Relaxed structures: Mg2Au

One point defect at a time was put into Mg2Au: Mg vacancy (site 1 of 2); Mg vacancy (site 2 of 2); Mg interstitial. The perfect cell has 24 atoms. Its lattice was held, and the atoms relaxed.

A neutral Mg vacancy (site 1 of 2) in Mg2Au (Pnma), 24-atom cell, relaxed in r2SCAN:
23
Lattice="-6.0205 4.4657 0 6.0205 4.4657 0 0 -4.4657 -8.443" pbc="T T T"
Mg -1.862 1.116 -7.989
Mg 4.085 1.116 -7.946
Au -4.54 1.116 -7.508
Au 1.29 1.116 -7.533
Mg -0.178 -1.207 -6.585
Mg -0.178 3.44 -6.585
Mg 2.793 -0.911 -5.965
Mg 2.793 3.144 -5.965
Au -1.825 1.116 -5.356
Au 4.6 1.116 -5.049
Mg 0.799 1.116 -4.782
Mg -4.591 1.116 -4.727
Mg -1.463 3.096 -3.527
Mg 4.557 3.602 -3.527
Au 1.458 3.258 -3.309
Au -4.562 3.44 -3.309
Mg 3.175 1.116 -2.592
Mg 0.253 5.582 -1.963
Mg 0.267 1.116 -1.641
Au 4.887 3.32 -0.847
Au -1.134 3.378 -0.847
Mg -3.937 3.287 -0.624
Mg 2.083 3.411 -0.624

A neutral Mg vacancy (site 1 of 2) in Mg2Au (Pnma), 24-atom cell, relaxed in PBEsol:
23
Lattice="-5.981 4.4472 0 5.981 4.4472 0 0 -4.4472 -8.4652" pbc="T T T"
Mg -1.852 1.112 -8.029
Mg 4.071 1.112 -7.981
Au -4.532 1.112 -7.511
Au 1.27 1.112 -7.544
Mg -0.197 -1.19 -6.601
Mg -0.197 3.414 -6.601
Mg 2.758 -0.903 -5.978
Mg 2.758 3.127 -5.978
Au -1.828 1.112 -5.398
Au 4.558 1.112 -5.073
Mg 0.796 1.112 -4.79
Mg -4.577 1.112 -4.733
Mg -1.483 3.054 -3.53
Mg 4.498 3.617 -3.53
Au 1.45 3.245 -3.301
Au -4.531 3.426 -3.301
Mg 3.18 1.112 -2.607
Mg 0.293 5.559 -1.962
Mg 0.285 1.112 -1.655
Au 4.896 3.3 -0.861
Au -1.085 3.371 -0.861
Mg -3.898 3.276 -0.618
Mg 2.083 3.395 -0.618

A neutral Mg vacancy (site 2 of 2) in Mg2Au (Pnma), 24-atom cell, relaxed in r2SCAN:
23
Lattice="-6.0205 4.4657 0 6.0205 4.4657 0 0 -4.4657 -8.443" pbc="T T T"
Mg 4.368 1.116 -7.869
Au -4.852 1.116 -7.415
Au 1.699 1.116 -7.421
Mg -0.358 -0.681 -6.968
Mg -0.358 2.914 -6.968
Mg -3.349 3.204 -5.909
Mg 2.672 3.495 -5.909
Au -1.648 1.116 -5.188
Au 4.075 1.116 -5.152
Mg 1.129 1.116 -4.731
Mg 0.826 5.582 -4.699
Mg -1.053 -1.133 -3.791
Mg -1.053 3.366 -3.791
Au -4.379 3.336 -3.192
Au 1.642 3.363 -3.192
Mg -2.797 1.116 -2.486
Mg -2.693 5.582 -2.376
Mg 0.292 1.116 -1.787
Mg 0.257 5.582 -1.441
Au -1.319 3.318 -1.092
Au 4.702 3.38 -1.092
Mg 2.075 3.264 -0.453
Mg -3.945 3.434 -0.453

A neutral Mg vacancy (site 2 of 2) in Mg2Au (Pnma), 24-atom cell, relaxed in PBEsol:
23
Lattice="-5.981 4.4472 0 5.981 4.4472 0 0 -4.4472 -8.4652" pbc="T T T"
Mg 4.35 1.112 -7.916
Au -4.834 1.112 -7.398
Au 1.701 1.112 -7.405
Mg -0.398 -0.653 -7.022
Mg -0.398 2.877 -7.022
Mg -3.37 3.198 -5.905
Mg 2.611 3.473 -5.905
Au -1.678 1.112 -5.232
Au 4.029 1.112 -5.196
Mg 1.095 1.112 -4.724
Mg 0.817 5.559 -4.678
Mg -1.052 -1.123 -3.833
Mg -1.052 3.346 -3.833
Au -4.345 3.326 -3.165
Au 1.636 3.344 -3.165
Mg -2.749 1.112 -2.503
Mg -2.645 5.559 -2.399
Mg 0.326 1.112 -1.774
Mg 0.293 5.559 -1.428
Au -1.282 3.298 -1.135
Au 4.699 3.373 -1.135
Mg 2.094 3.236 -0.425
Mg -3.887 3.435 -0.425

A neutral Mg interstitial in Mg2Au (Pnma), 24-atom cell, relaxed in r2SCAN:
25
Lattice="-6.0205 4.4657 0 6.0205 4.4657 0 0 -4.4657 -8.443" pbc="T T T"
Mg 4.16 1.12 -8.078
Mg -2.785 1.12 -7.907
Au 0.743 -3.346 -7.744
Au 1.734 1.12 -7.225
Mg -0.174 -1.033 -6.666
Mg -0.174 3.273 -6.666
Mg 2.945 -0.876 -5.93
Mg 2.945 3.116 -5.93
Au -1.669 1.12 -5.48
Mg -4.462 1.12 -5.182
Au 4.774 1.12 -5.225
Mg 0.968 1.12 -4.731
Mg -1.11 -0.966 -3.776
Mg -1.11 3.206 -3.776
Au -4.338 3.349 -3.41
Au 1.683 3.357 -3.41
Mg 0.183 5.586 -2.788
Mg 3.248 1.12 -2.651
Mg -2.827 1.12 -2.545
Mg 0.201 1.12 -1.911
Au 4.543 3.284 -1.1
Au -1.478 3.422 -1.1
Mg -4.244 3.228 -0.665
Mg 1.777 3.477 -0.665
Mg -0.308 5.586 -0.17

A neutral Mg interstitial in Mg2Au (Pnma), 24-atom cell, relaxed in PBEsol:
25
Lattice="-5.981 4.4472 0 5.981 4.4472 0 0 -4.4472 -8.4652" pbc="T T T"
Mg 4.112 1.115 -8.103
Mg -2.754 1.115 -7.922
Au 0.726 -3.332 -7.751
Au 1.696 1.115 -7.223
Mg -0.196 -1.009 -6.704
Mg -0.197 3.239 -6.704
Mg 2.911 -0.873 -5.93
Mg 2.911 3.103 -5.93
Au -1.663 1.115 -5.488
Au 4.745 1.115 -5.264
Mg -4.432 1.115 -5.195
Mg 0.968 1.115 -4.72
Mg -1.098 -0.964 -3.798
Mg -1.098 3.195 -3.798
Au -4.289 3.334 -3.393
Au 1.692 3.344 -3.393
Mg 0.189 5.563 -2.819
Mg 3.237 1.115 -2.654
Mg -2.795 1.116 -2.547
Mg 0.209 1.116 -1.905
Au 4.519 3.283 -1.123
Au -1.463 3.395 -1.123
Mg -4.214 3.22 -0.648
Mg 1.768 3.458 -0.648
Mg -0.294 5.562 -0.223
